WAlN2 (P3m1)

The starting structure is that of WN (P6_3mc), with half of the W replaced by Al in one ordered arrangement.

VASP relaxed the cell in PBEsol, with PBE PAW potentials (N, Al, W_sv), a 520 eV cutoff, Gaussian smearing of 0.1 eV. A copy was also relaxed with the machine-learned potential PET-OMat-S.

Computing times, on virtual CPUs of a shared server
Method | k-points | One run
PBEsol (VASP) | 15×15×7 | 72 s on 1 CPU
PET-OMat-S | n/a | under 1 s on 1 CPU
One run is the wall time to compute the 4-atom cell from scratch, at fixed geometry with those k-points, plus any analysis of its bands, orbitals and charges, which differs between methods.

The density of states is a broadened average over interpolated bands, and can be 20% or more from the value at the Fermi level itself. The Fermi velocity is from interpolated bands, which at times puts it 10 to 20% too low.

data_WAlN2
_symmetry_space_group_name_H-M 'P3m1'
_symmetry_Int_Tables_number 156
_cell_length_a 2.971
_cell_length_b 2.971
_cell_length_c 5.772
_cell_angle_alpha 90
_cell_angle_beta 90
_cell_angle_gamma 120
loop_
_atom_site_label
_atom_site_fract_x
_atom_site_fract_y
_atom_site_fract_z
N1 0.3333 0.6667 0.0486
N2 0.6667 0.3333 0.4891
Al1 0.3333 0.6667 0.3732
W1 0.6667 0.3333 0.8391

At 0 K, PBEsol finds no imaginary vibration at the zone centre.

Property | PBEsol | PET-OMat-S
Formation energy (eV/atom) | −0.731 | −0.696
Volume per atom (Å³) | 11.03 | 11.23
Bulk modulus (GPa) | 255 | 235
Density of states at E_F (states/eV per atom) | 0.66 | n/a
Shear modulus (GPa) | 103 | 88
Debye temperature from elasticity (K) | 507 | 471
Highest phonon at Γ (cm⁻¹) | 771 | 759
Mean Fermi velocity (10⁵ m/s) | 2.5 | n/a

It has no band gap in PBEsol, and the states at the Fermi level are mainly W d and N p.